Relaxed structures: Ca2Pd9Bi

In Ca2Pd9Bi, one Pd atom in 18 (site 1 of 4) was replaced by Zn or Pt. All runs used one cell of 24 atoms, in which the atoms and the lattice relaxed.

Ca2Pd9Bi (P4/mmm), relaxed in r2SCAN+SOC:
{"group": "P4/mmm", "cell": {"a": 4.09, "c": 12.291}, "sites": [["Bi", "1a", 0, 0, 0], ["Ca", "2g", 0, 0, 0.3348], ["Pd", "1c", 0.5, 0.5, 0], ["Pd", "2e", 0, 0.5, 0.5], ["Pd", "2h", 0.5, 0.5, 0.3305], ["Pd", "4i", 0, 0.5, 0.1632]]}

Ca2Pd9Bi (P4/mmm), relaxed in HSE06:
{"group": "P4/mmm", "cell": {"a": 4.107, "c": 12.275}, "sites": [["Bi", "1a", 0, 0, 0], ["Ca", "2g", 0, 0, 0.3347], ["Pd", "1c", 0.5, 0.5, 0], ["Pd", "2e", 0, 0.5, 0.5], ["Pd", "2h", 0.5, 0.5, 0.3294], ["Pd", "4i", 0, 0.5, 0.1604]]}

Zn substituting for Pd (site 1 of 4) in Ca2Pd9Bi (P4/mmm), 1 in 18, relaxed in r2SCAN:
{"group": "I4/mmm", "cell": {"a": 5.872, "c": 23.9}, "sites": [["Bi", "4c", 0, 0.5, 0], ["Ca", "8g", 0, 0.5, 0.1677], ["Pd", "2b", 0, 0, 0.5], ["Pd", "4e", 0, 0, 0.1643], ["Pd", "4e", 0, 0, 0.3368], ["Pd", "8f", 0.25, 0.25, 0.25], ["Pd", "16m", 0.2453, 0.2453, 0.0791], ["Zn", "2a", 0, 0, 0]]}

Zn substituting for Pd (site 1 of 4) in Ca2Pd9Bi (P4/mmm), 1 in 18, relaxed in PBEsol:
{"group": "I4/mmm", "cell": {"a": 5.808, "c": 23.753}, "sites": [["Bi", "4c", 0, 0.5, 0], ["Ca", "8g", 0, 0.5, 0.1677], ["Pd", "2b", 0, 0, 0.5], ["Pd", "4e", 0, 0, 0.1643], ["Pd", "4e", 0, 0, 0.3364], ["Pd", "8f", 0.25, 0.25, 0.25], ["Pd", "16m", 0.2462, 0.2462, 0.0796], ["Zn", "2a", 0, 0, 0]]}

Zn substituting for Pd (site 1 of 4) in Ca2Pd9Bi (P4/mmm), 1 in 18, relaxed in r2SCAN+SOC:
{"group": "I4/mmm", "cell": {"a": 5.871, "c": 23.908}, "sites": [["Bi", "4c", 0, 0.5, 0], ["Ca", "8g", 0, 0.5, 0.1676], ["Pd", "2b", 0, 0, 0.5], ["Pd", "4e", 0, 0, 0.1644], ["Pd", "4e", 0, 0, 0.3366], ["Pd", "8f", 0.25, 0.25, 0.25], ["Pd", "16m", 0.2452, 0.2452, 0.0791], ["Zn", "2a", 0, 0, 0]]}

Zn substituting for Pd (site 1 of 4) in Ca2Pd9Bi (P4/mmm), 1 in 18, relaxed in HSE06:
{"group": "I4/mmm", "cell": {"a": 5.911, "c": 23.817}, "sites": [["Bi", "4c", 0, 0.5, 0], ["Ca", "8g", 0, 0.5, 0.1675], ["Pd", "2b", 0, 0, 0.5], ["Pd", "4e", 0, 0, 0.1637], ["Pd", "4e", 0, 0, 0.3374], ["Pd", "8f", 0.25, 0.25, 0.25], ["Pd", "16m", 0.2446, 0.2446, 0.0776], ["Zn", "2a", 0, 0, 0]]}

Pt substituting for Pd (site 1 of 4) in Ca2Pd9Bi (P4/mmm), 1 in 18, relaxed in r2SCAN:
{"group": "I4/mmm", "cell": {"a": 5.793, "c": 24.534}, "sites": [["Bi", "4c", 0, 0.5, 0], ["Ca", "8g", 0, 0.5, 0.1675], ["Pd", "2b", 0, 0, 0.5], ["Pd", "4e", 0, 0, 0.1658], ["Pd", "4e", 0, 0, 0.3354], ["Pd", "8f", 0.25, 0.25, 0.25], ["Pd", "16m", 0.2495, 0.2495, 0.0817], ["Pt", "2a", 0, 0, 0]]}

Pt substituting for Pd (site 1 of 4) in Ca2Pd9Bi (P4/mmm), 1 in 18, relaxed in PBEsol:
{"group": "I4/mmm", "cell": {"a": 5.748, "c": 24.225}, "sites": [["Bi", "4c", 0, 0.5, 0], ["Ca", "8g", 0, 0.5, 0.1675], ["Pd", "2b", 0, 0, 0.5], ["Pd", "4e", 0, 0, 0.1658], ["Pd", "4e", 0, 0, 0.3352], ["Pd", "8f", 0.25, 0.25, 0.25], ["Pd", "16m", 0.2496, 0.2496, 0.082], ["Pt", "2a", 0, 0, 0]]}

Pt substituting for Pd (site 1 of 4) in Ca2Pd9Bi (P4/mmm), 1 in 18, relaxed in r2SCAN+SOC:
{"group": "I4/mmm", "cell": {"a": 5.793, "c": 24.533}, "sites": [["Bi", "4c", 0, 0.5, 0], ["Ca", "8g", 0, 0.5, 0.1674], ["Pd", "2b", 0, 0, 0.5], ["Pd", "4e", 0, 0, 0.166], ["Pd", "4e", 0, 0, 0.3353], ["Pd", "8f", 0.25, 0.25, 0.25], ["Pd", "16m", 0.2493, 0.2493, 0.0817], ["Pt", "2a", 0, 0, 0]]}

Pt substituting for Pd (site 1 of 4) in Ca2Pd9Bi (P4/mmm), 1 in 18, relaxed in HSE06:
{"group": "I4/mmm", "cell": {"a": 5.808, "c": 24.576}, "sites": [["Bi", "4c", 0, 0.5, 0], ["Ca", "8g", 0, 0.5, 0.1673], ["Pd", "2b", 0, 0, 0.5], ["Pd", "4e", 0, 0, 0.1654], ["Pd", "4e", 0, 0, 0.3357], ["Pd", "8f", 0.25, 0.25, 0.25], ["Pd", "16m", 0.2493, 0.2493, 0.0804], ["Pt", "2a", 0, 0, 0]]}
